Crystal record: Ge4S3Se (R-3m)

This crystal was derived from Pb4S3Se (R3m; itself made from PbS by substitution) by replacing Pb by Ge.

How was it computed?
Structure relaxed by PBEsol in a DFT program. Relaxed separately: the machine-learned potential PET-MAD-S 1.6.

Computing times, on virtual CPUs of a shared Intel Xeon (Granite Rapids) server
Method | k-points | One run
PBEsol | 13×13×13 | 4.7 min on 2 CPUs
r2SCAN | 13×13×13 | 2.6 min on 2 CPUs
HSE06 | 7×7×7 | 2.8 min on 6 CPUs
PET-MAD-S 1.6 | n/a | under 1 s on 1 CPU
One run is the wall time to compute the 8-atom cell from scratch, at fixed geometry with those k-points, plus any analysis of its bands, orbitals and charges, which differs between methods.

A machine-learned potential finds that this structure, once disturbed, distorts and gains at least 22 meV per atom. The formation energy's elemental references include the S8 molecule.

What does the calculation predict?
Property | Method and value
Formation energy (eV/atom) | PBEsol gives −0.271, PET-MAD-S 1.6 gives −0.160
Volume per atom (Å³) | PBEsol gives 19.62, PET-MAD-S 1.6 gives 20.52
Bulk modulus (GPa) | PET-MAD-S 1.6 gives 57

What is known of its stability?
At 0 K, PET-MAD-S 1.6 finds it unstable, with imaginary vibration at the zone centre (down to 136i cm⁻¹).

Where are the atoms?
{"space_group": "R-3m (No. 166, hexagonal axes)", "abc_angstrom": [3.815, 3.815, 37.362], "angles": [90, 90, 120], "sites": [["S", "6c", 0, 0, 0.2518], ["S", "3a", 0, 0, 0], ["Se", "3b", 0, 0, 0.5], ["Ge", "6c", 0, 0, 0.3741], ["Ge", "6c", 0, 0, 0.1223]]}